Relaxed structures: AlAs

Films of AlAs with (11-20) faces were cut to different thicknesses. Each has the bulk's composition, and bare surfaces. The in-plane lattice was held at the bulk's, and all atoms relaxed.

The (11-20) surface of AlAs (P63/mmc), 3.7 Å film, relaxed in PBEsol (VASP):
8
Lattice="5.9546 0 0 0 6.4831 0 0 0 14.8722" pbc="T T F"
As 4.466 1.621 6.082
As 1.489 4.862 6.082
Al 0 0 7.436
Al 2.977 0 7.436
Al 0 3.242 7.436
Al 2.977 3.242 7.436
As 1.489 1.621 8.791
As 4.466 4.862 8.791

The (11-20) surface of AlAs (P63/mmc), 5.6 Å film, relaxed in PBEsol (VASP):
12
Lattice="5.9546 0 0 0 6.4831 0 0 0 16.7444" pbc="T T F"
As 4.466 1.304 6.189
As 1.489 5.179 6.189
Al 0 3.242 6.733
Al 2.977 3.242 6.733
Al 0 0 8.372
Al 2.977 0 8.372
As 1.489 2.028 8.372
As 4.466 4.455 8.372
Al 0 3.242 10.011
Al 2.977 3.242 10.011
As 4.466 1.304 10.555
As 1.489 5.179 10.555

The (11-20) surface of AlAs (P63/mmc), 7.5 Å film, relaxed in PBEsol (VASP):
16
Lattice="5.9546 0 0 0 6.4831 0 0 0 18.6165" pbc="T T F"
As 4.466 1.621 5.817
As 1.489 4.862 5.817
Al 0 0 7.191
Al 2.977 0 7.191
Al 0 3.242 7.191
Al 2.977 3.242 7.191
As 1.489 1.621 8.535
As 4.466 4.862 8.535
As 4.466 1.621 10.081
As 1.489 4.862 10.081
Al 0 0 11.426
Al 2.977 0 11.426
Al 0 3.242 11.426
Al 2.977 3.242 11.426
As 1.489 1.621 12.799
As 4.466 4.862 12.799

The (11-20) surface of AlAs (P63/mmc), 9.4 Å film, relaxed in PBEsol (VASP):
20
Lattice="5.9546 0 0 0 6.4831 0 0 0 20.4887" pbc="T T F"
As 4.466 1.296 6.182
As 1.489 5.187 6.182
Al 0 3.242 6.863
Al 2.977 3.242 6.863
Al 0 0 8.19
Al 2.977 0 8.19
As 1.489 2.055 8.475
As 4.466 4.428 8.475
As 4.466 1.101 10.244
Al 0 3.242 10.244
Al 2.977 3.242 10.244
As 1.489 5.382 10.244
As 1.489 2.055 12.014
As 4.466 4.428 12.014
Al 0 0 12.299
Al 2.977 0 12.299
Al 0 3.242 13.626
Al 2.977 3.242 13.626
As 4.466 1.296 14.307
As 1.489 5.187 14.307
